Computed properties of Ca4Al2TaNbO12 (I4/mmm)

This crystal was modelled from Ba2AlTaO6 (P4/mmm; itself made from BaSnO3 by substitution) by replacing 50% of the Ta by Nb in an ordered pattern, then replacing Ba by Ca.

PBE: plane-wave DFT (our DFT code), gave the structure
HSE06@PBE: hybrid DFT (GPAW), at the PBE geometry
MACE-MPA-0: machine-learned potential, relaxed for itself

Computing times, on virtual CPUs of a shared Intel Xeon (Granite Rapids) server
Method | k-points | One run
PBE (our DFT code) | 4×4×4 | 22 s on 1 CPU
r2SCAN+rVV10 (our DFT code) | 4×4×4 | 66 s on 1 CPU
HSE06@PBE (GPAW) | 2×2×2 | not given
MACE-MPA-0 | n/a | under 1 s on 1 CPU
One run is the wall time to compute the 20-atom cell from scratch, at fixed geometry with those k-points, plus any analysis of its bands, orbitals and charges, which differs between methods.

A machine-learned potential finds that this structure, once disturbed, distorts and gains at least 54 meV per atom.

The crystal is tetragonal (I4/mmm). Its primitive cell in POSCAR format:
Ca4Al2TaNbO12
1.0
-3.9032 3.9032 0
-3.9032 -3.9032 0
3.9032 0 7.7659
O Al Ca Nb Ta
12 2 4 1 1
Direct
0.75 0.75 0
0.25 0.25 0
0.25 0.75 0
0.75 0.25 0
0.1232 0.1232 0.2464
0.623 0.623 0.2461
0.0001 0.0001 0.5
0.4999 0.4999 0.5
0.4999 0.0001 0.5
0.0001 0.4999 0.5
0.3768 0.3768 0.7536
0.877 0.877 0.7539
0.9999 0.9999 0.9998
0.5001 0.5001 0.0002
0.1024 0.6024 0.2047
0.6024 0.1024 0.2047
0.3976 0.8976 0.7953
0.8976 0.3976 0.7953
0.25 0.25 0.5
0.75 0.75 0.5

Property | PBE | HSE06@PBE | MACE-MPA-0
Band gap (eV) | 1.44 | 3.31 | n/a
Formation energy (eV/atom) | −2.941 | n/a | −3.088
Volume per atom (Å³) | 11.83 | n/a | 11.95
Highest TO phonon at Γ (cm⁻¹) | 985 | n/a | 994

In PBE the gap is direct; the valence edge is mainly O p; the conduction edge is mainly Nb d and Ta d.

At 0 K, PBE finds it unstable, with imaginary vibration at the zone centre (down to 215i cm⁻¹).